Relaxed structures: Ti5IrGa2

In Ti5IrGa2, every Ti atom was replaced by Sc, Zr, Nb or Hf. Each began in the structure of Ti5IrGa2, and the atoms and the lattice relaxed within its symmetry.

Ti5IrGa2 (I4/mmm), relaxed in PBEsol (our DFT code):
{"group": "I4/mmm", "cell": {"a": 4.511, "c": 11.894}, "sites": [["Ga", "4e", 0, 0, 0.2465], ["Ir", "2b", 0, 0, 0.5], ["Ti", "2a", 0, 0, 0], ["Ti", "8g", 0, 0.5, 0.1217]]}

Ti5IrGa2 (I4/mmm), relaxed in MS-B86bl (VASP):
{"group": "I4/mmm", "cell": {"a": 4.565, "c": 11.943}, "sites": [["Ga", "4e", 0, 0, 0.2478], ["Ir", "2b", 0, 0, 0.5], ["Ti", "2a", 0, 0, 0], ["Ti", "8g", 0, 0.5, 0.1223]]}

Ti5IrGa2 (I4/mmm), relaxed in r2SCAN+SOC (our DFT code):
{"group": "I4/mmm", "cell": {"a": 4.539, "c": 12.011}, "sites": [["Ga", "4e", 0, 0, 0.2456], ["Ir", "2b", 0, 0, 0.5], ["Ti", "2a", 0, 0, 0], ["Ti", "8g", 0, 0.5, 0.1216]]}

Ti5IrGa2 (I4/mmm), relaxed in HSE06 (our DFT code):
{"group": "I4/mmm", "cell": {"a": 4.535, "c": 11.964}, "sites": [["Ga", "4e", 0, 0, 0.2458], ["Ir", "2b", 0, 0, 0.5], ["Ti", "2a", 0, 0, 0], ["Ti", "8g", 0, 0.5, 0.1205]]}

Ti5IrGa2 (I4/mmm), relaxed in vdW-DF-C09 (SIESTA):
{"group": "I4/mmm", "cell": {"a": 4.515, "c": 11.965}, "sites": [["Ga", "4e", 0, 0, 0.2464], ["Ir", "2b", 0, 0, 0.5], ["Ti", "2a", 0, 0, 0], ["Ti", "8g", 0, 0.5, 0.1212]]}

Sc5IrGa2 (I4/mmm), unstable to distortion according to a learned potential, relaxed in PBEsol (our DFT code):
{"group": "I4/mmm", "cell": {"a": 4.684, "c": 13.515}, "sites": [["Ga", "4e", 0, 0, 0.2429], ["Ir", "2b", 0, 0, 0.5], ["Sc", "2a", 0, 0, 0], ["Sc", "8g", 0, 0.5, 0.1256]]}

Sc5IrGa2 (I4/mmm), unstable to distortion according to a learned potential, relaxed in r2SCAN+SOC (our DFT code):
{"group": "I4/mmm", "cell": {"a": 4.724, "c": 13.666}, "sites": [["Ga", "4e", 0, 0, 0.2424], ["Ir", "2b", 0, 0, 0.5], ["Sc", "2a", 0, 0, 0], ["Sc", "8g", 0, 0.5, 0.1261]]}

Zr5IrGa2 (I4/mmm), relaxed in PBEsol (our DFT code):
{"group": "I4/mmm", "cell": {"a": 4.856, "c": 12.608}, "sites": [["Ga", "4e", 0, 0, 0.2463], ["Ir", "2b", 0, 0, 0.5], ["Zr", "2a", 0, 0, 0], ["Zr", "8g", 0, 0.5, 0.1249]]}

Zr5IrGa2 (I4/mmm), relaxed in r2SCAN+SOC (our DFT code):
{"group": "I4/mmm", "cell": {"a": 4.89, "c": 12.827}, "sites": [["Ga", "4e", 0, 0, 0.2443], ["Ir", "2b", 0, 0, 0.5], ["Zr", "2a", 0, 0, 0], ["Zr", "8g", 0, 0.5, 0.1244]]}

Nb5IrGa2 (I4/mmm), relaxed in PBEsol (our DFT code):
{"group": "I4/mmm", "cell": {"a": 4.733, "c": 11.64}, "sites": [["Ga", "4e", 0, 0, 0.2501], ["Ir", "2b", 0, 0, 0.5], ["Nb", "2a", 0, 0, 0], ["Nb", "8g", 0, 0.5, 0.127]]}

Nb5IrGa2 (I4/mmm), relaxed in r2SCAN+SOC (our DFT code):
{"group": "I4/mmm", "cell": {"a": 4.773, "c": 11.697}, "sites": [["Ga", "4e", 0, 0, 0.2497], ["Ir", "2b", 0, 0, 0.5], ["Nb", "2a", 0, 0, 0], ["Nb", "8g", 0, 0.5, 0.1277]]}

Hf5IrGa2 (I4/mmm), relaxed in PBEsol (our DFT code):
{"group": "I4/mmm", "cell": {"a": 4.813, "c": 12.544}, "sites": [["Ga", "4e", 0, 0, 0.2451], ["Hf", "2a", 0, 0, 0], ["Hf", "8g", 0, 0.5, 0.1244], ["Ir", "2b", 0, 0, 0.5]]}

Hf5IrGa2 (I4/mmm), relaxed in MS-B86bl (VASP):
{"group": "I4/mmm", "cell": {"a": 4.811, "c": 12.712}, "sites": [["Ga", "4e", 0, 0, 0.2423], ["Hf", "2a", 0, 0, 0], ["Hf", "8g", 0, 0.5, 0.1233], ["Ir", "2b", 0, 0, 0.5]]}

Hf5IrGa2 (I4/mmm), relaxed in r2SCAN+SOC (our DFT code):
{"group": "I4/mmm", "cell": {"a": 4.823, "c": 12.759}, "sites": [["Ga", "4e", 0, 0, 0.2427], ["Hf", "2a", 0, 0, 0], ["Hf", "8g", 0, 0.5, 0.1241], ["Ir", "2b", 0, 0, 0.5]]}

Hf5IrGa2 (I4/mmm), relaxed in HSE06 (our DFT code):
{"group": "I4/mmm", "cell": {"a": 4.826, "c": 12.898}, "sites": [["Ga", "4e", 0, 0, 0.2418], ["Hf", "2a", 0, 0, 0], ["Hf", "8g", 0, 0.5, 0.1228], ["Ir", "2b", 0, 0, 0.5]]}

Hf5IrGa2 (I4/mmm), relaxed in vdW-DF-C09 (SIESTA):
{"group": "I4/mmm", "cell": {"a": 4.806, "c": 12.65}, "sites": [["Ga", "4e", 0, 0, 0.2455], ["Hf", "2a", 0, 0, 0], ["Hf", "8g", 0, 0.5, 0.1241], ["Ir", "2b", 0, 0, 0.5]]}

Sc5IrGa2 (I4/mmm), held on the lattice of Ti5IrGa2, relaxed in r2SCAN (our DFT code):
{"group": "I4/mmm", "cell": {"a": 4.54, "c": 12.011}, "sites": [["Ga", "4e", 0, 0, 0.2469], ["Ir", "2b", 0, 0, 0.5], ["Sc", "2a", 0, 0, 0], ["Sc", "8g", 0, 0.5, 0.1279]]}

Sc5IrGa2 (I4/mmm), held on the lattice of Ti5IrGa2, relaxed in PBEsol (our DFT code):
{"group": "I4/mmm", "cell": {"a": 4.511, "c": 11.894}, "sites": [["Ga", "4e", 0, 0, 0.2476], ["Ir", "2b", 0, 0, 0.5], ["Sc", "2a", 0, 0, 0], ["Sc", "8g", 0, 0.5, 0.1273]]}

Sc5IrGa2 (I4/mmm), held on the lattice of Ti5IrGa2, relaxed in r2SCAN+SOC (our DFT code):
{"group": "I4/mmm", "cell": {"a": 4.539, "c": 12.011}, "sites": [["Ga", "4e", 0, 0, 0.2469], ["Ir", "2b", 0, 0, 0.5], ["Sc", "2a", 0, 0, 0], ["Sc", "8g", 0, 0.5, 0.1279]]}
